Computed properties of Ga3B3N5P (P3m1)

This crystal was modelled from Ga3B3N5As (P3m1; itself made from BN by substitution) by replacing As by P.

rev-vdW-DF2: plane-wave DFT (VASP), gave the structure

Computing times, on virtual CPUs of a shared server
Method | k-points | One run
rev-vdW-DF2 (VASP) | 12×12×2 | 2.2 min on 6 CPUs
One run is the wall time to compute the 12-atom cell from scratch, at fixed geometry with those k-points, plus any analysis of its bands, orbitals and charges, which differs between methods.

A machine-learned potential finds that this structure, once disturbed, distorts and gains at least 232 meV per atom. The formation energy's elemental references include orthorhombic P.

{"space_group": "P3m1 (No. 156)", "abc_angstrom": [3.036, 3.036, 20.524], "angles": [90, 90, 120], "sites": [["B", "1a", 0, 0, 0.083], ["B", "1a", 0, 0, 0.414], ["B", "1a", 0, 0, 0.922], ["N", "1c", 0.6667, 0.3333, 0.0833], ["N", "1b", 0.3333, 0.6667, 0.2489], ["N", "1c", 0.6667, 0.3333, 0.414], ["N", "1b", 0.3333, 0.6667, 0.5803], ["N", "1c", 0.6667, 0.3333, 0.7531], ["Ga", "1a", 0, 0, 0.2481], ["Ga", "1a", 0, 0, 0.5791], ["Ga", "1a", 0, 0, 0.753], ["P", "1b", 0.3333, 0.6667, 0.9211]]}

Ga has 3 N at 1.75 Å.

In rev-vdW-DF2 it is unstable against its elements.

Method | Band gap (eV) | Formation energy (eV/atom) | Volume per atom (Å³)
rev-vdW-DF2 | 0.35 | 0.094 | 13.65

In rev-vdW-DF2 the gap is direct; the valence edge is mainly P p; the conduction edge is mainly B p.